Crystal record: YCoO3 (P4mm)

This crystal was modelled from BiCoO3 (P4mm) by replacing Bi by Y.

How was it computed?
The geometry is from PBE (420 eV cutoff) under symmetry constraints. Values from the machine-learned potential MACE-MPA-0 and r2SCAN follow a separate relaxation.

Computing times, on virtual CPUs of a shared Intel Xeon (Granite Rapids) server
Method | k-points | One run
PBE | 10×10×9 | 40 s on 1 CPU
r2SCAN | 10×10×9 | 25 s on 1 CPU
HSE03 | 6×6×5 | 2.3 min on 1 CPU
MACE-MPA-0 | n/a | under 1 s on 1 CPU
One run is the wall time to compute the 5-atom cell from scratch, at fixed geometry with those k-points, plus any analysis of its bands, orbitals and charges, which differs between methods.

A machine-learned potential finds that this structure, once disturbed, distorts and gains at least 209 meV per atom. The density of states is a broadened average over interpolated bands, and can be 20% or more from the value at the Fermi level itself. The orbitals' densities at the program's own Fermi level add up to more than the PBE density of states. Two such values in three are over 10% too low, and some by half. The properties listed below are for a state with no moment on Co.

Where are the atoms?
data_YCoO3
_symmetry_space_group_name_H-M 'P4mm'
_symmetry_Int_Tables_number 99
_cell_length_a 3.659
_cell_length_b 3.659
_cell_length_c 4.135
_cell_angle_alpha 90
_cell_angle_beta 90
_cell_angle_gamma 90
loop_
_atom_site_label
_atom_site_fract_x
_atom_site_fract_y
_atom_site_fract_z
O1 0 0.5 0.6992
O2 0.5 0.5 0.1686
Co1 0.5 0.5 0.6174
Y1 0 0 0.0442

What does the calculation predict?
Property | PBE | MACE-MPA-0 | r2SCAN
Band gap (eV) | 0.00 | n/a | 0.45
Formation energy (eV/atom) | −2.073 | n/a | −2.412
Volume per atom (Å³) | 11.07 | 12.86 | 10.31
Density of states at E_F (states/eV per atom) | 0.34 | n/a | n/a
Highest phonon at Γ (cm⁻¹) | 663 | 645 | n/a

It has no band gap in PBE, and the states at the Fermi level are mainly Co d.

What has been measured?
A sample of this composition has been made, with a cell that fits Pnma (Mehta et al., 1997).

What is known of its stability?
At 0 K, PBE finds no imaginary vibration at the zone centre, though MACE-MPA-0 finds it unstable against strain.